Relaxed structures: K2MnF4

In K2MnF4, every K atom was replaced by Na, Rb or Ag. Each began in the structure of K2MnF4, and the atoms and the lattice relaxed within its symmetry.

K2MnF4 (I4/mmm), spin-polarized, relaxed in PBEsol (VASP):
{"group": "I4/mmm", "cell": {"a": 4.155, "c": 13.132}, "sites": [["F", "4c", 0, 0.5, 0], ["F", "4e", 0, 0, 0.1592], ["K", "4e", 0, 0, 0.3547], ["Mn", "2a", 0, 0, 0]]}

K2MnF4 (started in I4/mmm), spin-polarized, relaxed in LDA (CP2K):
{"group": "Cmmm", "cell": {"a": 5.751, "b": 12.867, "c": 5.751}, "sites": [["F", "4i", 0, 0.1602, 0], ["F", "4j", 0, 0.3397, 0.5], ["F", "8o", 0.25, 0.5, 0.2501], ["K", "4i", 0, 0.3549, 0], ["K", "4j", 0, 0.1451, 0.5], ["Mn", "2a", 0, 0, 0], ["Mn", "2c", 0, 0.5, 0.5]]}

Na2MnF4 (started in I4/mmm), spin-polarized, unstable to distortion according to a learned potential, relaxed in LDA (CP2K):
{"group": "Cmmm", "cell": {"a": 5.697, "b": 11.635, "c": 5.697}, "sites": [["F", "4i", 0, 0.1736, 0], ["F", "4j", 0, 0.3264, 0.5], ["F", "8o", 0.25, 0.5, 0.2501], ["Mn", "2a", 0, 0, 0], ["Mn", "2c", 0, 0.5, 0.5], ["Na", "4i", 0, 0.3564, 0], ["Na", "4j", 0, 0.1437, 0.5]]}

Rb2MnF4 (I4/mmm), spin-polarized, relaxed in PBEsol (VASP):
{"group": "I4/mmm", "cell": {"a": 4.213, "c": 13.73}, "sites": [["F", "4c", 0, 0.5, 0], ["F", "4e", 0, 0, 0.1525], ["Mn", "2a", 0, 0, 0], ["Rb", "4e", 0, 0, 0.354]]}

Rb2MnF4 (started in I4/mmm), spin-polarized, relaxed in LDA (CP2K):
{"group": "Cmmm", "cell": {"a": 5.834, "b": 13.507, "c": 5.834}, "sites": [["F", "4i", 0, 0.153, 0], ["F", "4j", 0, 0.3469, 0.5], ["F", "8o", 0.25, 0.5, 0.2502], ["Mn", "2a", 0, 0, 0], ["Mn", "2c", 0, 0.5, 0.5], ["Rb", "4i", 0, 0.3536, 0], ["Rb", "4j", 0, 0.1464, 0.5]]}

Ag2MnF4 (Fmmm), spin-polarized, unstable to distortion according to a learned potential, relaxed in PBEsol (VASP):
{"group": "Fmmm", "cell": {"a": 5.968, "b": 5.977, "c": 11.346}, "sites": [["Ag", "8i", 0, 0, 0.3677], ["F", "8e", 0.25, 0.25, 0], ["F", "8i", 0, 0, 0.1726], ["Mn", "4a", 0, 0, 0]]}

Ag2MnF4 (I4/mmm), held on the lattice of K2MnF4, spin-polarized, relaxed in PBEsol (VASP):
{"group": "I4/mmm", "cell": {"a": 4.156, "c": 13.129}, "sites": [["Ag", "4e", 0, 0, 0.338], ["F", "4c", 0, 0.5, 0], ["F", "4e", 0, 0, 0.1601], ["Mn", "2a", 0, 0, 0]]}
